Relaxed structures: Ba2BN2Cl

In Ba2BN2Cl, every Cl atom was replaced by Br or I. Each began in the structure of Ba2BN2Cl, and the atoms and the lattice relaxed within its symmetry.

Ba2BN2Cl (R-3m), relaxed in PBEsol (VASP):
{"group": "R-3m", "cell": {"a": 4.311, "c": 26.325}, "sites": [["B", "3a", 0, 0, 0], ["Ba", "6c", 0, 0, 0.2494], ["Cl", "3b", 0, 0, 0.5], ["N", "6c", 0, 0, 0.0512]]}

Ba2BN2Cl (R-3m), relaxed in SG4 (VASP):
{"group": "R-3m", "cell": {"a": 4.316, "c": 26.378}, "sites": [["B", "3a", 0, 0, 0], ["Ba", "6c", 0, 0, 0.2499], ["Cl", "3b", 0, 0, 0.5], ["N", "6c", 0, 0, 0.051]]}

Ba2BN2Cl (R-3m), relaxed in LAK (VASP):
{"group": "R-3m", "cell": {"a": 4.387, "c": 26.733}, "sites": [["B", "3a", 0, 0, 0], ["Ba", "6c", 0, 0, 0.2495], ["Cl", "3b", 0, 0, 0.5], ["N", "6c", 0, 0, 0.0503]]}

Ba2BN2Cl (R-3m), relaxed in LDA (SIESTA):
{"group": "R-3m", "cell": {"a": 4.275, "c": 26.013}, "sites": [["B", "3a", 0, 0, 0], ["Ba", "6c", 0, 0, 0.2486], ["Cl", "3b", 0, 0, 0.5], ["N", "6c", 0, 0, 0.0521]]}

Ba2BN2Br (R-3m), relaxed in r2SCAN (VASP):
{"group": "R-3m", "cell": {"a": 4.39, "c": 27.494}, "sites": [["B", "3a", 0, 0, 0], ["Ba", "6c", 0, 0, 0.2531], ["Br", "3b", 0, 0, 0.5], ["N", "6c", 0, 0, 0.0488]]}

Ba2BN2Br (R-3m), relaxed in PBEsol (VASP):
{"group": "R-3m", "cell": {"a": 4.335, "c": 27.197}, "sites": [["B", "3a", 0, 0, 0], ["Ba", "6c", 0, 0, 0.2526], ["Br", "3b", 0, 0, 0.5], ["N", "6c", 0, 0, 0.0496]]}

Ba2BN2Br (R-3m), relaxed in SG4 (VASP):
{"group": "R-3m", "cell": {"a": 4.339, "c": 27.228}, "sites": [["B", "3a", 0, 0, 0], ["Ba", "6c", 0, 0, 0.253], ["Br", "3b", 0, 0, 0.5], ["N", "6c", 0, 0, 0.0494]]}

Ba2BN2Br (R-3m), relaxed in LDA (SIESTA):
{"group": "R-3m", "cell": {"a": 4.294, "c": 26.94}, "sites": [["B", "3a", 0, 0, 0], ["Ba", "6c", 0, 0, 0.252], ["Br", "3b", 0, 0, 0.5], ["N", "6c", 0, 0, 0.0504]]}

Ba2BN2I (R-3m), relaxed in PBEsol (VASP):
{"group": "R-3m", "cell": {"a": 4.373, "c": 28.467}, "sites": [["B", "3a", 0, 0, 0], ["Ba", "6c", 0, 0, 0.2571], ["I", "3b", 0, 0, 0.5], ["N", "6c", 0, 0, 0.0474]]}

Ba2BN2I (R-3m), relaxed in SG4 (VASP):
{"group": "R-3m", "cell": {"a": 4.374, "c": 28.475}, "sites": [["B", "3a", 0, 0, 0], ["Ba", "6c", 0, 0, 0.2574], ["I", "3b", 0, 0, 0.5], ["N", "6c", 0, 0, 0.0473]]}

Ba2BN2I (R-3m), relaxed in LAK (VASP):
{"group": "R-3m", "cell": {"a": 4.467, "c": 29.092}, "sites": [["B", "3a", 0, 0, 0], ["Ba", "6c", 0, 0, 0.2578], ["I", "3b", 0, 0, 0.5], ["N", "6c", 0, 0, 0.0463]]}

Ba2BN2I (R-3m), relaxed in LDA (SIESTA):
{"group": "R-3m", "cell": {"a": 4.332, "c": 28.216}, "sites": [["B", "3a", 0, 0, 0], ["Ba", "6c", 0, 0, 0.2567], ["I", "3b", 0, 0, 0.5], ["N", "6c", 0, 0, 0.0481]]}

Ba2BN2Br (R-3m), held on the lattice of Ba2BN2Cl, relaxed in r2SCAN (VASP):
{"group": "R-3m", "cell": {"a": 4.362, "c": 26.605}, "sites": [["B", "3a", 0, 0, 0], ["Ba", "6c", 0, 0, 0.2523], ["Br", "3b", 0, 0, 0.5], ["N", "6c", 0, 0, 0.0503]]}

Ba2BN2Br (R-3m), held on the lattice of Ba2BN2Cl, relaxed in PBEsol (VASP):
{"group": "R-3m", "cell": {"a": 4.311, "c": 26.325}, "sites": [["B", "3a", 0, 0, 0], ["Ba", "6c", 0, 0, 0.2519], ["Br", "3b", 0, 0, 0.5], ["N", "6c", 0, 0, 0.0511]]}

Ba2BN2Br (R-3m), held on the lattice of Ba2BN2Cl, relaxed in SG4 (VASP):
{"group": "R-3m", "cell": {"a": 4.315, "c": 26.384}, "sites": [["B", "3a", 0, 0, 0], ["Ba", "6c", 0, 0, 0.2522], ["Br", "3b", 0, 0, 0.5], ["N", "6c", 0, 0, 0.0509]]}

Ba2BN2Br (R-3m), held on the lattice of Ba2BN2Cl, relaxed in LDA (SIESTA):
{"group": "R-3m", "cell": {"a": 4.275, "c": 26.013}, "sites": [["B", "3a", 0, 0, 0], ["Ba", "6c", 0, 0, 0.2514], ["Br", "3b", 0, 0, 0.5], ["N", "6c", 0, 0, 0.052]]}
